Relaxed structures: KMgF3

One point defect at a time was put into KMgF3: F vacancy; K vacancy. The perfect cell has 35 atoms. Its lattice was held, and the atoms relaxed.

A neutral F vacancy in KMgF3 (Pm-3m), 35-atom cell, spin-polarized, relaxed in PBEsol (VASP):
34
Lattice="-3.9846 3.9846 -3.9846 3.9846 0 -7.9692 0 -7.9692 -3.9846" pbc="T T T"
F 0.002 -1.993 -13.946
F 1.994 -5.971 -11.953
K 0 -3.985 -11.954
K 0.028 -0.029 -11.954
Mg 1.992 -5.977 -9.962
F -1.993 -3.985 -9.959
F 1.993 -3.986 -9.962
Mg -1.992 -1.991 -9.964
F 0 -1.995 -9.966
Mg 1.994 -1.994 -9.967
F 1.994 -0.001 -9.962
F 0 1.995 -9.957
Mg 1.992 1.991 -9.959
F 1.991 -5.983 -7.97
K -3.959 -3.956 -7.969
K -0.026 -4.014 -7.97
F -1.994 -1.988 -7.971
K -0.028 0.029 -7.969
F -1.997 1.997 -7.965
F 0 -5.977 -5.977
F -1.991 -3.985 -5.98
F 1.991 -3.984 -5.976
Mg -1.99 -1.992 -5.98
F -0.001 -1.991 -5.977
Mg 1.991 -1.99 -5.971
F -1.992 0 -5.977
F 1.992 0.002 -5.977
Mg -1.995 1.992 -5.973
F -0.002 1.993 -5.978
K -0.002 -3.985 -3.985
F -1.988 -1.997 -3.989
K 0.002 0 -3.984
F -1.99 1.988 -3.983
F 0.001 -1.993 -1.992

A neutral K vacancy in KMgF3 (Pm-3m), 35-atom cell, spin-polarized, relaxed in PBEsol (VASP):
{"group": "R-3", "cell": {"a": 14.909, "c": 6.902}, "sites": [["F", "9e", 0, 0.5, 0], ["F", "18f", 0.0243, 0.4044, 0.3312], ["F", "18f", 0.0244, 0.9027, 0.3408], ["F", "18f", 0.0735, 0.2201, 0.9997], ["K", "18f", 0.0466, 0.8108, 0.6704], ["Mg", "3b", 0, 0, 0.5], ["Mg", "18f", 0.0472, 0.8112, 0.1653]]}
